Relaxed structures: Li3Sb

In Li3Sb, a fraction x of the Sb atoms was replaced by Bi. Every composition used one cell of 12 atoms with 3 of these sites, and the atoms and the lattice relaxed.

Li3Sb (started in Immm), relaxed in PBE (CP2K):
{"group": "I4/mmm", "cell": {"a": 4.661, "c": 6.583}, "sites": [["Li", "2b", 0, 0, 0.5], ["Li", "4d", 0, 0.5, 0.25], ["Sb", "2a", 0, 0, 0]]}

Li9BiSb2 (Immm), relaxed in PBE (CP2K):
{"group": "Immm", "cell": {"a": 4.708, "b": 6.648, "c": 14.12}, "sites": [["Bi", "2a", 0, 0, 0], ["Li", "2d", 0, 0.5, 0], ["Li", "4h", 0, 0.2416, 0.5], ["Li", "4j", 0, 0.5, 0.3373], ["Li", "8l", 0, 0.2542, 0.1697], ["Sb", "4i", 0, 0, 0.3331]]}

Li9Bi2Sb (Immm), relaxed in PBE (CP2K):
{"group": "Immm", "cell": {"a": 4.755, "b": 6.711, "c": 14.261}, "sites": [["Bi", "4i", 0, 0, 0.3337], ["Li", "2d", 0, 0.5, 0], ["Li", "4h", 0, 0.2593, 0.5], ["Li", "4j", 0, 0.5, 0.3283], ["Li", "8l", 0, 0.2453, 0.1632], ["Sb", "2a", 0, 0, 0]]}
